Relaxed structures: Sn2GeSiO8

In Sn2GeSiO8, a fraction x of the Sn atoms was replaced by Zr. Every composition used one cell of 12 atoms with 2 of these sites, and the atoms and the lattice relaxed.

Zr2GeSiO8 (Imm2), unstable to distortion according to a learned potential, relaxed in PBEsol:
{"group": "Imm2", "cell": {"a": 6.443, "b": 6.517, "c": 6.11}, "sites": [["Ge", "2b", 0, 0.5, 0.2555], ["O", "4c", 0.1859, 0, 0.2131], ["O", "4c", 0.1864, 0, 0.783], ["O", "4d", 0, 0.3017, 0.0201], ["O", "4d", 0, 0.3074, 0.4765], ["Si", "2a", 0, 0, 0.0064], ["Zr", "2a", 0, 0, 0.5011], ["Zr", "2b", 0, 0.5, 0.7516]]}
